Relaxed structures: Sn2Pb2SSe3

In Sn2Pb2SSe3 at 2 GPa, every Pb atom was replaced by Zn or Cd. Each began in the structure of Sn2Pb2SSe3, and the atoms and the lattice relaxed at 2 GPa within its symmetry.

Sn2Zn2SSe3 (Pm), at 2 GPa, relaxed in rev-vdW-DF2 (VASP):
{"group": "Pm", "cell": {"a": 4.652, "b": 4.053, "c": 10.379, "beta": 102.83}, "sites": [["S", "1b", 0.0928, 0.5, 0.6447], ["Se", "1a", 0.5284, 0, 0.4144], ["Se", "1a", 0.6983, 0, 0.8531], ["Se", "1b", 0.3567, 0.5, 0.0852], ["Sn", "1a", 0.9733, 0, 0.1167], ["Sn", "1b", 0.1171, 0.5, 0.3924], ["Zn", "1a", 0.8295, 0, 0.6386], ["Zn", "1b", 0.4038, 0.5, 0.8549]]}
